Relaxed structures: GaAlSb2

Films of GaAlSb2 with (010) faces were cut to different thicknesses. Each has the bulk's composition, and bare surfaces. Indices refer to the conventional cell of the ordered crystal (Pmc21). On the hexagonal axes of the simpler crystal in which Al and Ga aren't told apart, (010) is of the type {10-10}. The in-plane lattice was held at the bulk's, and all atoms relaxed.

The (010) surface of GaAlSb2 (Pmc21), 7.6 Å film, relaxed in PBE (VASP):
8
Lattice="7.2261 0 0 0 4.3972 0 0 0 18.0511" pbc="T T F"
Sb 0.84 0 6.196
Al 3.292 0 7.137
Ga 0.232 2.199 7.658
Sb 4.667 2.199 7.766
Sb 1.054 2.199 10.285
Ga 3.845 2.199 10.393
Al 6.905 0 10.914
Sb 4.453 0 11.855

The (010) surface of GaAlSb2 (Pmc21), 15.2 Å film, relaxed in PBE (VASP):
16
Lattice="7.2261 0 0 0 4.3972 0 0 0 25.6299" pbc="T T F"
Sb 0.789 0 6.2
Al 3.242 0 7.113
Ga 0.189 2.199 7.666
Sb 4.626 2.199 7.75
Sb 0.947 2.199 10.263
Ga 3.647 2.199 10.306
Al 0.052 0 11.527
Sb 4.569 0 11.56
Sb 0.956 0 14.069
Al 3.665 0 14.103
Ga 0.034 2.199 15.324
Sb 4.56 2.199 15.367
Sb 1.013 2.199 17.88
Ga 3.803 2.199 17.964
Al 6.855 0 18.517
Sb 4.402 0 19.429

The (010) surface of GaAlSb2 (Pmc21), 22.7 Å film, relaxed in PBE (VASP):
24
Lattice="7.2261 0 0 0 4.3972 0 0 0 33.2086" pbc="T T F"
Sb 0.775 0 6.195
Al 3.228 0 7.105
Ga 0.177 2.199 7.661
Sb 4.613 2.199 7.741
Sb 0.931 2.199 10.259
Ga 3.631 2.199 10.296
Al 0.042 0 11.528
Sb 4.557 0 11.549
Sb 0.93 0 14.076
Al 3.635 0 14.084
Ga 0.024 2.199 15.339
Sb 4.55 2.199 15.339
Sb 0.937 2.199 17.869
Ga 3.638 2.199 17.87
Al 0.022 0 19.125
Sb 4.543 0 19.133
Sb 0.944 0 21.66
Al 3.655 0 21.68
Ga 0.018 2.199 22.913
Sb 4.544 2.199 22.95
Sb 1 2.199 25.468
Ga 3.79 2.199 25.548
Al 6.841 0 26.103
Sb 4.388 0 27.014
